Relaxed structures: ScGaAl2N4

In ScGaAl2N4, a fraction x of the Ga atoms was replaced by B. Every composition used one cell of 16 atoms with 2 of these sites, and the atoms and the lattice relaxed.

ScBAl2N4 (P-42m), relaxed in PBEsol (Quantum ESPRESSO):
{"group": "P-42m", "cell": {"a": 4.39, "c": 4.167}, "sites": [["Al", "2f", 0, 0.5, 0.5], ["B", "1a", 0, 0, 0], ["N", "4n", 0.2151, 0.2151, 0.2355], ["Sc", "1d", 0.5, 0.5, 0]]}
